Crystal record: NaLi2F3 (I4/mmm)

The starting structure is that of LiF (Fm-3m), with 1/3 of the Li replaced by Na in one ordered arrangement.

How was it computed?
PBE: plane-wave DFT (VASP), gave the structure
HSE06@PBE: hybrid DFT (GPAW), at the PBE geometry
SevenNet-l3i5: machine-learned potential, relaxed for itself
rSCAN: meta-GGA DFT (GPAW), at the PBE geometry

Computing times, on virtual CPUs of a shared server
Method | k-points | One run
PBE (VASP) | 8×8×8 | not given
rSCAN (GPAW) | 8×8×8 | 13 min on 2 CPUs
HSE06@PBE (GPAW) | 5×5×5 | 11 min on 2 CPUs
SevenNet-l3i5 | n/a | under 1 s on 1 CPU
One run is the wall time to compute the 6-atom cell from scratch, at fixed geometry with those k-points, plus any analysis of its bands, orbitals and charges, which differs between methods.

A machine-learned potential finds that this structure, once disturbed, distorts and gains at least 12 meV per atom.

What does the calculation predict?
Band gap (eV): PBE gives 7.33, HSE06@PBE gives 9.49, rSCAN gives 8.15
Formation energy (eV/atom): PBE gives −2.824, SevenNet-l3i5 gives −2.848
Volume per atom (Å³): PBE gives 10.19, SevenNet-l3i5 gives 10.30
Bulk modulus (GPa): PBE gives 56, SevenNet-l3i5 gives 54
Harmonic-mean electron mass (m_e): PBE gives 0.716, rSCAN gives 0.717
Shear modulus (GPa): PBE gives 32, SevenNet-l3i5 gives 32

In PBE the gap is direct; the valence edge is mainly F p; the conduction edge is mainly F s, Na s and Li s.

What is known of its stability?
At 0 K, PBE finds it unstable, with imaginary vibration at the zone centre (down to 88i cm⁻¹).

Where are the atoms?
data_NaLi2F3
_symmetry_space_group_name_H-M 'I4/mmm'
_symmetry_Int_Tables_number 139
_cell_length_a 3.096
_cell_length_b 3.096
_cell_length_c 12.757
_cell_angle_alpha 90
_cell_angle_beta 90
_cell_angle_gamma 90
loop_
_atom_site_label
_atom_site_fract_x
_atom_site_fract_y
_atom_site_fract_z
Li1 0 0 0.3265
F1 0 0 0.5
F2 0 0 0.1758
Na1 0 0 0

Na has 6 F at 2.19 to 2.24 Å; Li has 6 F at 1.92 to 2.21 Å.